Computed properties of PbMgSeTe (P3m1)

This crystal was built from PbCdSeTe (P3m1; itself made from CdSe by substitution) by replacing Cd by Mg.

Method
LDA: plane-wave DFT (VASP), gave the structure
HSE06@PBE: hybrid DFT (GPAW), at the LDA geometry
MACE-MPA-0: machine-learned potential, relaxed for itself

Computing times, on virtual CPUs of a shared server
Method | k-points | One run
LDA (VASP) | 8×8×4 | not given
GLLB-SC (GPAW) | 8×8×4 | 37 s on 2 CPUs
HSE06@PBE (GPAW) | 4×4×2 | 28 s on 2 CPUs
MACE-MPA-0 | n/a | under 1 s on 1 CPU
One run is the wall time to compute the 4-atom cell from scratch, at fixed geometry with those k-points, plus any analysis of its bands, orbitals and charges, which differs between methods.

A machine-learned potential finds that this structure, once disturbed, distorts and gains at least 44 meV per atom. The HSE06@PBE k-mesh misses a band edge, which was reached by a step of 0.16 eV along the LDA bands. Spin-orbit coupling is left out of the properties listed below, though the crystal holds Pb and Te. In LDA, the valence edge lies off the points of symmetry and was only roughly located, which at times puts the hole mass 10% or more off.

Structure
The crystal is trigonal (P3m1). Its primitive cell in JSON:
{"lattice_angstrom": [[4.2473, 0.0, 0.0], [-2.1237, 3.6783, 0.0], [0.0, 0.0, 8.4986]], "species": ["Se", "Mg", "Te", "Pb"], "fractional": [[0.6667, 0.3333, 0.4105], [0.0, 0.0, 0.4879], [0.0, 0.0, 0.8264], [0.6667, 0.3333, 0.0268]]}

Mg has 3 Se at 2.54 and 1 Te at 2.88 Å.

Stability
At 0 K, MACE-MPA-0 finds almost no stiffness against one strain.

Properties
Property | Method and value
Band gap (eV) | LDA gives 0.80, HSE06@PBE gives 1.29
Formation energy (eV/atom) | LDA gives −0.587, MACE-MPA-0 gives −0.694
Volume per atom (Å³) | LDA gives 33.19, MACE-MPA-0 gives 36.45
Harmonic-mean electron mass (m_e) | LDA gives 0.384
Harmonic-mean hole mass (m_e) | LDA gives 0.43

In LDA the gap is indirect; the valence edge is mainly Te p and Se p; the conduction edge is mainly Pb p and Te p. GLLB-SC in the program GPAW disagrees on the band gap, giving 1.84 eV.